Relaxed structures: Ca2MgSbBi

Films of Ca2MgSbBi were cut with (010) or (100) faces. Each has the bulk's composition, and bare surfaces. Indices refer to the conventional cell of the ordered crystal (Cmc21). The in-plane lattice was held at the bulk's, and all atoms relaxed.

The (010) surface of Ca2MgSbBi (Cmc21), 8.7 Å film, relaxed in HSE06:
10
Lattice="7.3987 0 0 0 4.6947 0 0 0 19.7908" pbc="T T F"
Ca 2.494 2.347 6.734
Bi 5.671 2.347 6.682
Mg 4.948 0 8.089
Sb 2.052 0 8.722
Ca 7.332 2.347 9.434
Ca 3.633 2.347 10.356
Sb 5.751 0 11.069
Mg 1.249 0 11.702
Bi 1.971 2.347 13.109
Ca 6.193 2.347 13.057

The (010) surface of Ca2MgSbBi (Cmc21), 8.7 Å film, relaxed in PBEsol:
10
Lattice="7.1802 0 0 0 4.6874 0 0 0 19.7908" pbc="T T F"
Ca 2.346 2.344 6.749
Bi 5.55 2.344 6.693
Mg 4.843 0 8.098
Sb 1.972 0 8.725
Ca 7.122 2.344 9.488
Ca 3.532 2.344 10.303
Sb 5.562 0 11.066
Mg 1.253 0 11.693
Ca 5.936 2.344 13.042
Bi 1.96 2.344 13.098

The (010) surface of Ca2MgSbBi (Cmc21), 8.7 Å film, relaxed in r2SCAN:
10
Lattice="7.4132 0 0 0 4.6884 0 0 0 19.7908" pbc="T T F"
Ca 2.502 2.344 6.74
Bi 5.675 2.344 6.693
Mg 4.951 0 8.096
Sb 2.064 0 8.73
Ca 7.35 2.344 9.426
Ca 3.643 2.344 10.365
Sb 5.77 0 11.06
Mg 1.244 0 11.695
Bi 1.968 2.344 13.098
Ca 6.208 2.344 13.051

The (100) surface of Ca2MgSbBi (Cmc21), 9.4 Å film, relaxed in HSE06:
40
Lattice="17.6464 0 0 0 7.3987 0 0 0 20.0371" pbc="T T F"
Bi 6.175 1.811 6.159
Bi 11.471 5.51 6.159
Mg 16.36 1.129 6.408
Mg 1.286 4.828 6.408
Sb 1.305 2.078 6.517
Sb 16.342 5.777 6.517
Ca 9.084 0.083 6.7
Ca 8.562 3.782 6.7
Ca 12.29 2.567 6.9
Ca 5.356 6.266 6.9
Bi 14.586 1.941 8.745
Ca 3.559 2.328 8.681
Bi 3.06 5.64 8.745
Ca 14.087 6.028 8.681
Ca 0.438 0.02 8.777
Ca 17.208 3.72 8.777
Mg 7.096 1.335 8.862
Sb 10.01 2.107 8.925
Mg 10.55 5.034 8.862
Sb 7.636 5.806 8.925
Sb 1.187 2.107 11.112
Sb 16.46 5.806 11.112
Mg 15.92 1.335 11.175
Mg 1.727 5.034 11.175
Ca 9.261 0.02 11.26
Bi 5.763 1.941 11.292
Ca 8.385 3.72 11.26
Bi 11.884 5.64 11.292
Ca 12.382 2.328 11.356
Ca 5.264 6.028 11.356
Ca 3.467 2.567 13.137
Ca 14.179 6.266 13.137
Ca 0.261 0.083 13.337
Ca 17.385 3.782 13.337
Sb 10.128 2.078 13.52
Sb 7.518 5.777 13.52
Mg 7.537 1.129 13.629
Mg 10.11 4.828 13.629
Bi 14.998 1.811 13.878
Bi 2.648 5.51 13.878

The (100) surface of Ca2MgSbBi (Cmc21), 9.4 Å film, relaxed in PBEsol:
40
Lattice="17.4735 0 0 0 7.1802 0 0 0 20.0371" pbc="T T F"
Bi 6.065 1.794 6.184
Bi 11.409 5.384 6.184
Mg 16.153 1.174 6.39
Mg 1.32 4.764 6.39
Sb 1.324 1.994 6.505
Sb 16.15 5.585 6.505
Ca 8.954 0.084 6.709
Ca 8.52 3.674 6.709
Ca 12.135 2.353 6.863
Ca 5.339 5.943 6.863
Bi 14.422 1.964 8.742
Ca 3.515 2.188 8.696
Bi 3.052 5.554 8.742
Ca 13.958 5.778 8.696
Ca 0.361 0.034 8.762
Ca 17.112 3.624 8.762
Mg 7 1.339 8.87
Sb 9.922 2.018 8.944
Mg 10.473 4.929 8.87
Sb 7.551 5.609 8.944
Sb 1.185 2.018 11.093
Sb 16.288 5.609 11.093
Mg 15.737 1.339 11.167
Mg 1.736 4.929 11.167
Ca 9.098 0.034 11.275
Bi 5.685 1.964 11.295
Ca 12.252 2.188 11.341
Ca 8.375 3.624 11.275
Bi 11.788 5.554 11.295
Ca 5.222 5.778 11.341
Ca 3.398 2.353 13.174
Ca 14.076 5.943 13.174
Ca 0.217 0.084 13.328
Ca 17.257 3.674 13.328
Sb 10.061 1.994 13.532
Sb 7.413 5.585 13.532
Mg 7.417 1.174 13.648
Mg 10.057 4.764 13.648
Bi 14.801 1.794 13.853
Bi 2.672 5.384 13.853

The (100) surface of Ca2MgSbBi (Cmc21), 9.4 Å film, relaxed in r2SCAN:
40
Lattice="17.6302 0 0 0 7.4132 0 0 0 20.0371" pbc="T T F"
Bi 6.164 1.815 6.189
Bi 11.466 5.522 6.189
Mg 16.33 1.127 6.419
Mg 1.3 4.833 6.419
Sb 1.289 2.086 6.53
Sb 16.341 5.792 6.53
Ca 9.084 0.085 6.718
Ca 8.546 3.792 6.718
Ca 12.272 2.565 6.897
Ca 5.358 6.272 6.897
Bi 14.56 1.946 8.745
Ca 3.56 2.346 8.662
Bi 3.07 5.653 8.745
Ca 14.071 6.053 8.662
Ca 0.457 0.02 8.774
Ca 17.174 3.726 8.774
Mg 7.094 1.323 8.88
Sb 9.998 2.115 8.932
Mg 10.537 5.029 8.88
Sb 7.632 5.822 8.932
Sb 1.183 2.115 11.105
Sb 16.448 5.822 11.105
Mg 15.909 1.323 11.157
Mg 1.722 5.029 11.157
Ca 9.272 0.02 11.263
Bi 5.745 1.946 11.292
Ca 8.359 3.726 11.263
Bi 11.885 5.653 11.292
Ca 12.375 2.346 11.375
Ca 5.256 6.053 11.375
Ca 3.457 2.565 13.14
Ca 14.173 6.272 13.14
Ca 0.269 0.085 13.319
Ca 17.361 3.792 13.319
Sb 10.104 2.086 13.507
Sb 7.526 5.792 13.507
Mg 7.515 1.127 13.618
Mg 10.115 4.833 13.618
Bi 14.979 1.815 13.848
Bi 2.651 5.522 13.848
